Computed properties of FeIn2O4 (Fd-3m)

The starting structure is that of MnAl2O4 (Fd-3m), with Al replaced by In and Mn replaced by Fe.

Method
GPAW relaxed the cell in PBEsol, with GPAW's PBE PAW data sets, plane waves to 800 eV, Gaussian smearing of 0.1 eV. A copy was also relaxed with the machine-learned potential SevenNet-0.

Computing times, on virtual CPUs of a shared server
Method | k-points | One run
PBEsol (GPAW) | 6×6×6 | 3.1 min on 8 CPUs
SevenNet-0 | n/a | under 1 s on 1 CPU
One run is the wall time to compute the 14-atom cell from scratch, at fixed geometry with those k-points, plus any analysis of its bands, orbitals and charges, which differs between methods.

The density of states is a broadened average over interpolated bands, and can be 20% or more from the value at the Fermi level itself. The orbitals' densities at the program's own Fermi level add up to more than the PBEsol density of states. Two such values in three are over 10% too low, and some by half. PBEsol often misses the gap of magnetic compounds like this one. Bulk FeIn2O4 was computed with parallel spins. At its relaxed geometry under PBEsol, one antiparallel start ends about 30 meV per magnetic atom higher, and no other order was tried.

Structure
The crystal is cubic (Fd-3m). Its primitive cell in extended XYZ format, in Å:
14
Lattice="0 4.4785 4.4785 4.4785 0 4.4785 4.4785 4.4785 0" pbc="T T T"
O 7.877 7.877 7.877
O 5.638 3.319 5.638
O 7.877 5.559 5.559
O 5.559 5.559 7.877
O 3.319 3.319 3.319
O 5.559 7.877 5.559
O 5.638 5.638 3.319
O 3.319 5.638 5.638
Fe 6.718 6.718 6.718
Fe 4.479 4.479 4.479
In 3.359 3.359 1.12
In 1.12 3.359 3.359
In 1.12 1.12 1.12
In 3.359 1.12 3.359

Stability
At 0 K, SevenNet-0 finds no imaginary vibration at the zone centre.

Properties
Property | Method and value
Formation energy (eV/atom) | PBEsol gives −1.356
Spin moment per atom (μB) | PBEsol gives 0.59
Volume per atom (Å³) | PBEsol gives 12.83, SevenNet-0 gives 13.45
Bulk modulus (GPa) | SevenNet-0 gives 127
Density of states within 0.4 eV of E_F (states/eV per atom) | PBEsol gives 0.44

It has no band gap in PBEsol, and the states at the Fermi level are mainly Fe d.